Relaxed structures: IrRhCuSi

In IrRhCuSi, every Ir atom was replaced by Zn or Ag. Each began in the structure of IrRhCuSi, and the atoms and the lattice relaxed within its symmetry.

IrRhCuSi (F-43m), relaxed in LDA (VASP):
{"group": "F-43m", "cell": {"a": 5.819}, "sites": [["Cu", "4c", 0.25, 0.25, 0.25], ["Ir", "4b", 0, 0, 0.5], ["Rh", "4a", 0, 0, 0], ["Si", "4d", 0.25, 0.25, 0.75]]}

IrRhCuSi (F-43m), relaxed in r2SCAN-L (VASP):
{"group": "F-43m", "cell": {"a": 5.901}, "sites": [["Cu", "4c", 0.25, 0.25, 0.25], ["Ir", "4b", 0, 0, 0.5], ["Rh", "4a", 0, 0, 0], ["Si", "4d", 0.25, 0.25, 0.75]]}

ZnRhCuSi (F-43m), unstable to distortion according to a learned potential, relaxed in PBEsol (our DFT code):
{"group": "F-43m", "cell": {"a": 5.869}, "sites": [["Cu", "4c", 0.25, 0.25, 0.25], ["Rh", "4a", 0, 0, 0], ["Si", "4d", 0.25, 0.25, 0.75], ["Zn", "4b", 0, 0, 0.5]]}

ZnRhCuSi (F-43m), unstable to distortion according to a learned potential, relaxed in r2SCAN+SOC (our DFT code):
{"group": "F-43m", "cell": {"a": 5.886}, "sites": [["Cu", "4c", 0.25, 0.25, 0.25], ["Rh", "4a", 0, 0, 0], ["Si", "4d", 0.25, 0.25, 0.75], ["Zn", "4b", 0, 0, 0.5]]}

ZnRhCuSi (F-43m), unstable to distortion according to a learned potential, relaxed in r2SCAN-L (VASP):
{"group": "F-43m", "cell": {"a": 5.927}, "sites": [["Cu", "4c", 0.25, 0.25, 0.25], ["Rh", "4a", 0, 0, 0], ["Si", "4d", 0.25, 0.25, 0.75], ["Zn", "4b", 0, 0, 0.5]]}

ZnRhCuSi (F-43m), unstable to distortion according to a learned potential, relaxed in HSE06 (our DFT code):
{"group": "F-43m", "cell": {"a": 5.907}, "sites": [["Cu", "4c", 0.25, 0.25, 0.25], ["Rh", "4a", 0, 0, 0], ["Si", "4d", 0.25, 0.25, 0.75], ["Zn", "4b", 0, 0, 0.5]]}

AgRhCuSi (F-43m), relaxed in PBEsol (our DFT code):
{"group": "F-43m", "cell": {"a": 5.972}, "sites": [["Ag", "4b", 0, 0, 0.5], ["Cu", "4c", 0.25, 0.25, 0.25], ["Rh", "4a", 0, 0, 0], ["Si", "4d", 0.25, 0.25, 0.75]]}

AgRhCuSi (F-43m), relaxed in LDA (VASP):
{"group": "F-43m", "cell": {"a": 5.928}, "sites": [["Ag", "4b", 0, 0, 0.5], ["Cu", "4c", 0.25, 0.25, 0.25], ["Rh", "4a", 0, 0, 0], ["Si", "4d", 0.25, 0.25, 0.75]]}

AgRhCuSi (F-43m), relaxed in r2SCAN+SOC (our DFT code):
{"group": "F-43m", "cell": {"a": 5.999}, "sites": [["Ag", "4b", 0, 0, 0.5], ["Cu", "4c", 0.25, 0.25, 0.25], ["Rh", "4a", 0, 0, 0], ["Si", "4d", 0.25, 0.25, 0.75]]}

AgRhCuSi (F-43m), relaxed in r2SCAN-L (VASP):
{"group": "F-43m", "cell": {"a": 6.044}, "sites": [["Ag", "4b", 0, 0, 0.5], ["Cu", "4c", 0.25, 0.25, 0.25], ["Rh", "4a", 0, 0, 0], ["Si", "4d", 0.25, 0.25, 0.75]]}

AgRhCuSi (F-43m), relaxed in HSE06 (our DFT code):
{"group": "F-43m", "cell": {"a": 6.007}, "sites": [["Ag", "4b", 0, 0, 0.5], ["Cu", "4c", 0.25, 0.25, 0.25], ["Rh", "4a", 0, 0, 0], ["Si", "4d", 0.25, 0.25, 0.75]]}

AgRhCuSi (F-43m), held on the lattice of IrRhCuSi, relaxed in r2SCAN (our DFT code):
{"group": "F-43m", "cell": {"a": 5.86}, "sites": [["Ag", "4b", 0, 0, 0.5], ["Cu", "4c", 0.25, 0.25, 0.25], ["Rh", "4a", 0, 0, 0], ["Si", "4d", 0.25, 0.25, 0.75]]}

AgRhCuSi (F-43m), held on the lattice of IrRhCuSi, relaxed in PBEsol (our DFT code):
{"group": "F-43m", "cell": {"a": 5.846}, "sites": [["Ag", "4b", 0, 0, 0.5], ["Cu", "4c", 0.25, 0.25, 0.25], ["Rh", "4a", 0, 0, 0], ["Si", "4d", 0.25, 0.25, 0.75]]}

AgRhCuSi (F-43m), held on the lattice of IrRhCuSi, relaxed in r2SCAN+SOC (our DFT code):
{"group": "F-43m", "cell": {"a": 5.861}, "sites": [["Ag", "4b", 0, 0, 0.5], ["Cu", "4c", 0.25, 0.25, 0.25], ["Rh", "4a", 0, 0, 0], ["Si", "4d", 0.25, 0.25, 0.75]]}

AgRhCuSi (F-43m), held on the lattice of IrRhCuSi, relaxed in r2SCAN-L (VASP):
{"group": "F-43m", "cell": {"a": 5.901}, "sites": [["Ag", "4b", 0, 0, 0.5], ["Cu", "4c", 0.25, 0.25, 0.25], ["Rh", "4a", 0, 0, 0], ["Si", "4d", 0.25, 0.25, 0.75]]}

AgRhCuSi (F-43m), held on the lattice of IrRhCuSi, relaxed in HSE06 (our DFT code):
{"group": "F-43m", "cell": {"a": 5.848}, "sites": [["Ag", "4b", 0, 0, 0.5], ["Cu", "4c", 0.25, 0.25, 0.25], ["Rh", "4a", 0, 0, 0], ["Si", "4d", 0.25, 0.25, 0.75]]}
